Computed properties of Na2AgSbBr6 (Fm-3m)

Na2AgSbBr6 was built from K2AgSbCl6 (Fm-3m) by replacing Cl by Br, then replacing K by Na.

r2SCAN: meta-GGA DFT (VASP), gave the structure
HSE06@PBE: hybrid DFT (GPAW), at the r2SCAN geometry
PBEsol: plane-wave DFT (GPAW), relaxed for itself
SevenNet-l3i5: machine-learned potential, relaxed for itself

Computing times, on virtual CPUs of a shared AMD EPYC server
Method | k-points | One run
r2SCAN (VASP) | 4×4×4 | not given
r2SCAN (GPAW) | 4×4×4 | 8.3 min on 2 CPUs
PBEsol (GPAW) | 4×4×4 | 1.9 min on 2 CPUs
LAK (VASP) | 4×4×4 | not given
HSE06@PBE (GPAW) | 2×2×2 | 2.1 min on 2 CPUs
SevenNet-l3i5 | n/a | 1.3 s on 1 CPU
One run is the wall time to compute the 10-atom cell from scratch, at fixed geometry with those k-points, plus any analysis of its bands, orbitals and charges, which differs between methods.

A machine-learned potential finds that this structure, once disturbed, distorts and gains at least 134 meV per atom. The formation energy's elemental references include the Br2 molecule.

data_Na2AgSbBr6
_symmetry_space_group_name_H-M 'Fm-3m'
_symmetry_Int_Tables_number 225
_cell_length_a 11.085
_cell_length_b 11.085
_cell_length_c 11.085
_cell_angle_alpha 90
_cell_angle_beta 90
_cell_angle_gamma 90
loop_
_atom_site_label
_atom_site_fract_x
_atom_site_fract_y
_atom_site_fract_z
Br1 0 0 0.2506
Na1 0.25 0.25 0.25
Ag1 0 0 0.5
Sb1 0 0 0

Ag has 6 Br at 2.76 Å; Sb has 6 Br at 2.78 Å.

Property | r2SCAN | HSE06@PBE | PBEsol | SevenNet-l3i5
Band gap (eV) | 1.02 | 1.52 | 0.55 | n/a
Formation energy (eV/atom) | −1.036 | n/a | −0.930 | −0.888
Volume per atom (Å³) | 34.05 | n/a | 32.92 | 35.00
Harmonic-mean electron mass (m_e) | 0.277 | n/a | 0.262 | n/a
Harmonic-mean hole mass (m_e) | 0.32 | n/a | 0.28 | n/a
Highest TO phonon at Γ (cm⁻¹) | n/a | n/a | n/a | 171

In r2SCAN the gap is indirect; the valence edge is mainly Br p and Ag d; the conduction edge is mainly Sb p and Ag s.

At 0 K, local-orbital PBEsol in the program SIESTA finds it unstable, with imaginary vibration at the zone centre (down to 59i cm⁻¹).